Relaxed structures: TiMo5Ir2

One point defect at a time was put into TiMo5Ir2: Ti vacancy; Mo vacancy (next to 2 Ti); Ir vacancy. The perfect cell has 32 atoms. Its lattice was held, and the atoms relaxed.

A neutral Ti vacancy in TiMo5Ir2 (P-4m2), 32-atom cell, relaxed in r2SCAN (VASP):
{"group": "I-4m2", "cell": {"a": 9.963, "c": 9.908}, "sites": [["Ir", "8i", 0, 0.2517, 0.6171], ["Ir", "8i", 0, 0.2519, 0.12], ["Mo", "2c", 0, 0.5, 0.25], ["Mo", "2d", 0, 0.5, 0.75], ["Mo", "4e", 0, 0, 0.2639], ["Mo", "16j", 0.1233, 0.2459, 0.3775], ["Mo", "16j", 0.1241, 0.2474, 0.8727], ["Ti", "2a", 0, 0, 0], ["Ti", "4f", 0, 0.5, 0.0012]]}

A neutral Ti vacancy in TiMo5Ir2 (P-4m2), 32-atom cell, relaxed in PBEsol (VASP):
{"group": "I-4m2", "cell": {"a": 9.9, "c": 9.835}, "sites": [["Ir", "8i", 0, 0.2513, 0.6174], ["Ir", "8i", 0, 0.2516, 0.1212], ["Mo", "2c", 0, 0.5, 0.25], ["Mo", "2d", 0, 0.5, 0.75], ["Mo", "4e", 0, 0, 0.2642], ["Mo", "16j", 0.1236, 0.2463, 0.3775], ["Mo", "16j", 0.1242, 0.2475, 0.8729], ["Ti", "2a", 0, 0, 0], ["Ti", "4f", 0, 0.5, 0.0011]]}

A neutral Mo vacancy (next to 2 Ti) in TiMo5Ir2 (P-4m2), 32-atom cell, relaxed in r2SCAN (VASP):
{"group": "I-4m2", "cell": {"a": 9.963, "c": 9.908}, "sites": [["Ir", "8i", 0, 0.2497, 0.6174], ["Ir", "8i", 0, 0.2517, 0.1208], ["Mo", "2d", 0, 0.5, 0.75], ["Mo", "4e", 0, 0, 0.251], ["Mo", "16j", 0.1232, 0.2529, 0.8752], ["Mo", "16j", 0.1242, 0.2481, 0.3678], ["Ti", "2a", 0, 0, 0], ["Ti", "2b", 0, 0, 0.5], ["Ti", "4f", 0, 0.5, 0.0185]]}

A neutral Mo vacancy (next to 2 Ti) in TiMo5Ir2 (P-4m2), 32-atom cell, relaxed in PBEsol (VASP):
{"group": "I-4m2", "cell": {"a": 9.9, "c": 9.835}, "sites": [["Ir", "8i", 0, 0.2496, 0.6177], ["Ir", "8i", 0, 0.2511, 0.1215], ["Mo", "2d", 0, 0.5, 0.75], ["Mo", "4e", 0, 0, 0.251], ["Mo", "16j", 0.1234, 0.253, 0.8751], ["Mo", "16j", 0.1245, 0.2483, 0.3683], ["Ti", "2a", 0, 0, 0], ["Ti", "2b", 0, 0, 0.5], ["Ti", "4f", 0, 0.5, 0.0191]]}

A neutral Ir vacancy in TiMo5Ir2 (P-4m2), 32-atom cell, relaxed in r2SCAN (VASP):
{"group": "Imm2", "cell": {"a": 9.963, "b": 9.963, "c": 9.908}, "sites": [["Ir", "2a", 0, 0, 0.3816], ["Ir", "2a", 0, 0, 0.8836], ["Ir", "2b", 0, 0.5, 0.3829], ["Ir", "8e", 0.2491, 0.2499, 0.1178], ["Mo", "4c", 0.2466, 0.5, 0.7483], ["Mo", "4c", 0.2467, 0, 0.75], ["Mo", "4d", 0, 0.1244, 0.6225], ["Mo", "4d", 0, 0.1252, 0.1271], ["Mo", "4d", 0, 0.3766, 0.6385], ["Mo", "4d", 0, 0.3787, 0.1234], ["Mo", "8e", 0.1245, 0.2524, 0.8719], ["Mo", "8e", 0.1259, 0.2518, 0.3738], ["Ti", "4c", 0.2429, 0.5, 0.9987], ["Ti", "4c", 0.2484, 0.5, 0.4995]]}

A neutral Ir vacancy in TiMo5Ir2 (P-4m2), 32-atom cell, relaxed in PBEsol (VASP):
{"group": "Imm2", "cell": {"a": 9.9, "b": 9.9, "c": 9.835}, "sites": [["Ir", "2a", 0, 0, 0.3822], ["Ir", "2b", 0, 0.5, 0.3813], ["Ir", "2b", 0, 0.5, 0.8826], ["Ir", "8e", 0.2494, 0.2501, 0.1187], ["Mo", "4c", 0.247, 0.5, 0.7499], ["Mo", "4c", 0.248, 0, 0.7484], ["Mo", "4d", 0, 0.1218, 0.1236], ["Mo", "4d", 0, 0.1232, 0.637], ["Mo", "4d", 0, 0.3744, 0.1268], ["Mo", "4d", 0, 0.3753, 0.6227], ["Mo", "8e", 0.1243, 0.2477, 0.8723], ["Mo", "8e", 0.1261, 0.2483, 0.3737], ["Ti", "4c", 0.2429, 0, 0.9985], ["Ti", "4c", 0.2486, 0, 0.4997]]}
